Relaxed structures: ZrO2

In ZrO2, every O atom was replaced by S or Se. Each began in the structure of ZrO2, and the atoms and the lattice relaxed within its symmetry.

ZrO2 (Fm-3m), unstable to distortion according to a learned potential, relaxed in PBEsol:
{"group": "Fm-3m", "cell": {"a": 5.064}, "sites": [["O", "8c", 0.25, 0.25, 0.25], ["Zr", "4a", 0, 0, 0]]}

ZrS2 (Fm-3m), unstable to distortion according to a learned potential, relaxed in PBEsol:
{"group": "Fm-3m", "cell": {"a": 6.189}, "sites": [["S", "8c", 0.25, 0.25, 0.25], ["Zr", "4a", 0, 0, 0]]}

ZrSe2 (Fm-3m), unstable to distortion according to a learned potential, relaxed in PBEsol:
{"group": "Fm-3m", "cell": {"a": 6.508}, "sites": [["Se", "8c", 0.25, 0.25, 0.25], ["Zr", "4a", 0, 0, 0]]}
